Relaxed structures: Ni2CuSn

Hydrostatic pressure was applied to Ni2CuSn. The atoms and the lattice relaxed at each pressure.

Ni2CuSn (Amm2), at 1.5 GPa, relaxed in PBE:
{"group": "Amm2", "cell": {"a": 4.282, "b": 5.339, "c": 9.318}, "sites": [["Cu", "4e", 0.5, 0.2321, 0.9242], ["Ni", "2a", 0, 0, 0.8359], ["Ni", "2b", 0.5, 0, 0.1649], ["Ni", "4d", 0, 0.243, 0.0777], ["Sn", "2a", 0, 0, 0.3286], ["Sn", "2b", 0.5, 0, 0.6667]]}

Ni2CuSn (Amm2), at 1.5 GPa, relaxed in r2SCAN:
{"group": "Amm2", "cell": {"a": 4.237, "b": 5.268, "c": 9.202}, "sites": [["Cu", "4e", 0.5, 0.2322, 0.9243], ["Ni", "2a", 0, 0, 0.8358], ["Ni", "2b", 0.5, 0, 0.1649], ["Ni", "4d", 0, 0.243, 0.0777], ["Sn", "2a", 0, 0, 0.3285], ["Sn", "2b", 0.5, 0, 0.6669]]}

Ni2CuSn (Amm2), at 3 GPa, relaxed in PBE:
{"group": "Amm2", "cell": {"a": 4.271, "b": 5.321, "c": 9.287}, "sites": [["Cu", "4e", 0.5, 0.2324, 0.9241], ["Ni", "2a", 0, 0, 0.8359], ["Ni", "2b", 0.5, 0, 0.1649], ["Ni", "4d", 0, 0.2431, 0.0778], ["Sn", "2a", 0, 0, 0.3286], ["Sn", "2b", 0.5, 0, 0.6667]]}

Ni2CuSn (Amm2), at 3 GPa, relaxed in r2SCAN:
{"group": "Amm2", "cell": {"a": 4.226, "b": 5.252, "c": 9.175}, "sites": [["Cu", "4e", 0.5, 0.2325, 0.9242], ["Ni", "2a", 0, 0, 0.8358], ["Ni", "2b", 0.5, 0, 0.1649], ["Ni", "4d", 0, 0.243, 0.0777], ["Sn", "2a", 0, 0, 0.3286], ["Sn", "2b", 0.5, 0, 0.6669]]}

Ni2CuSn (Amm2), at 4.5 GPa, relaxed in PBE:
{"group": "Amm2", "cell": {"a": 4.259, "b": 5.303, "c": 9.258}, "sites": [["Cu", "4e", 0.5, 0.2328, 0.924], ["Ni", "2a", 0, 0, 0.8358], ["Ni", "2b", 0.5, 0, 0.165], ["Ni", "4d", 0, 0.2431, 0.0778], ["Sn", "2a", 0, 0, 0.3287], ["Sn", "2b", 0.5, 0, 0.6668]]}

Ni2CuSn (Amm2), at 4.5 GPa, relaxed in r2SCAN:
{"group": "Amm2", "cell": {"a": 4.216, "b": 5.236, "c": 9.149}, "sites": [["Cu", "4e", 0.5, 0.2328, 0.9241], ["Ni", "2a", 0, 0, 0.8358], ["Ni", "2b", 0.5, 0, 0.165], ["Ni", "4d", 0, 0.243, 0.0777], ["Sn", "2a", 0, 0, 0.3286], ["Sn", "2b", 0.5, 0, 0.6669]]}

Ni2CuSn (Amm2), at 6 GPa, relaxed in PBE:
{"group": "Amm2", "cell": {"a": 4.249, "b": 5.286, "c": 9.23}, "sites": [["Cu", "4e", 0.5, 0.2331, 0.9239], ["Ni", "2a", 0, 0, 0.8358], ["Ni", "2b", 0.5, 0, 0.165], ["Ni", "4d", 0, 0.2431, 0.0779], ["Sn", "2a", 0, 0, 0.3288], ["Sn", "2b", 0.5, 0, 0.6668]]}

Ni2CuSn (Amm2), at 6 GPa, relaxed in r2SCAN:
{"group": "Amm2", "cell": {"a": 4.206, "b": 5.221, "c": 9.125}, "sites": [["Cu", "4e", 0.5, 0.2331, 0.924], ["Ni", "2a", 0, 0, 0.8358], ["Ni", "2b", 0.5, 0, 0.165], ["Ni", "4d", 0, 0.2431, 0.0778], ["Sn", "2a", 0, 0, 0.3287], ["Sn", "2b", 0.5, 0, 0.6669]]}
